Relaxed structures: Ge5STe4

Films of Ge5STe4 with (010) faces were cut to different thicknesses. Each has the bulk's composition, and bare surfaces. Indices refer to the conventional cell of the ordered crystal (Cm). On the hexagonal axes of the simpler crystal in which S and Te aren't told apart, (010) is of the type {11-20}. The in-plane lattice was held at the bulk's, and all atoms relaxed.

Ge5STe4 (Cm), relaxed in LDA (GPAW):
{"group": "Cm", "cell": {"a": 7.204, "b": 4.058, "c": 16.571, "beta": 97.51}, "sites": [["Ge", "2a", 0.0031, 0, 0.9823], ["Ge", "2a", 0.1104, 0.5, 0.8165], ["Ge", "2a", 0.2031, 0, 0.6079], ["Ge", "2a", 0.2999, 0.5, 0.3996], ["Ge", "2a", 0.3985, 0, 0.1914], ["S", "2a", 0.2566, 0, 0.8953], ["Te", "2a", 0.0689, 0, 0.2926], ["Te", "2a", 0.1666, 0.5, 0.0844], ["Te", "2a", 0.3746, 0.5, 0.7086], ["Te", "2a", 0.4714, 0, 0.5004]]}

The (010) surface of Ge5STe4 (Cm), 4.1 Å film, relaxed in LDA (GPAW):
20
Lattice="16.5695 -0.0022 0 -0.9408 7.1426 0 0 0 15.0287" pbc="T T F"
Te 8.214 0.105 6.335
Te 11.26 3.055 6.331
Te 4.222 4.328 6.419
Te 14.294 5.935 6.391
Ge 2.376 6.429 6.694
Ge -0.215 3.613 6.766
Ge 13.3 0.855 6.91
S 1.441 1.631 6.858
Ge 6.312 2.144 6.919
Ge 9.335 5.089 6.957
Ge 9.805 1.518 8.071
Ge 12.83 4.426 8.118
Ge 5.842 5.715 8.109
S 0.971 5.202 8.171
Ge 0.255 0.041 8.263
Ge 2.846 2.858 8.334
Te 4.693 0.756 8.61
Te 14.764 2.363 8.638
Te 7.743 3.676 8.694
Te 10.789 6.626 8.698

The (010) surface of Ge5STe4 (Cm), 6.1 Å film, relaxed in LDA (GPAW):
30
Lattice="16.5695 -0.0022 0 -0.9408 7.1426 0 0 0 17.0574" pbc="T T F"
Te 8.155 0.218 6.539
Te 11.194 3.089 6.536
Te 4.224 4.534 6.484
Te 14.259 5.957 6.533
Ge 13.459 0.666 6.598
Ge 6.382 2.047 6.69
Ge -0.023 3.481 6.668
Ge 9.466 4.966 6.656
Ge 2.288 6.172 6.733
S 1.41 1.793 6.798
Ge 0.159 0.272 8.529
Te 4.623 0.782 8.529
Ge 9.72 1.606 8.529
Te 14.719 2.312 8.529
Ge 2.813 3.001 8.529
Te 7.723 3.749 8.529
Ge 12.752 4.494 8.529
S 0.955 4.978 8.529
Ge 5.74 5.863 8.529
Te 10.786 6.64 8.529
S 1.41 1.793 10.259
Ge 2.288 6.172 10.324
Ge 6.382 2.047 10.368
Ge -0.023 3.481 10.39
Ge 9.466 4.966 10.401
Te 8.155 0.218 10.518
Ge 13.459 0.666 10.46
Te 11.194 3.089 10.521
Te 14.259 5.957 10.524
Te 4.224 4.534 10.573

The (010) surface of Ge5STe4 (Cm), 8.1 Å film, relaxed in LDA (GPAW):
40
Lattice="16.5695 -0.0022 0 -0.9408 7.1426 0 0 0 19.0861" pbc="T T F"
Te 8.216 0.137 6.32
Te 11.224 3.04 6.313
Te 4.164 4.391 6.397
Te 14.317 5.955 6.362
Ge 6.38 2.155 6.746
Ge 13.339 0.752 6.79
S 1.404 1.705 6.782
Ge 9.368 5.027 6.821
Ge 2.288 6.337 6.83
Ge -0.101 3.624 6.857
Ge 9.807 1.493 8.114
Ge 12.832 4.414 8.106
Ge 5.823 5.727 8.128
Ge 0.227 0.118 8.254
Ge 2.82 2.892 8.326
Te 4.754 0.859 8.526
S 0.964 5.154 8.481
Te 14.72 2.301 8.587
Te 7.747 3.698 8.603
Te 10.784 6.583 8.611
Te 8.218 0.127 10.483
Te 11.254 3.012 10.476
Te 14.249 5.872 10.5
S 1.435 1.582 10.605
Te 4.283 4.431 10.56
Ge -0.243 3.69 10.832
Ge 2.349 6.463 10.76
Ge 13.302 0.843 10.981
Ge 6.294 2.156 10.958
Ge 9.336 5.064 10.972
Ge 0.37 0.053 12.229
Ge 9.839 1.456 12.265
Ge 2.758 2.766 12.256
Ge 12.869 4.323 12.296
S 0.933 5.276 12.304
Ge 5.91 5.726 12.34
Te 4.635 0.82 12.689
Te 14.787 2.384 12.724
Te 7.746 3.709 12.766
Te 10.754 6.611 12.774
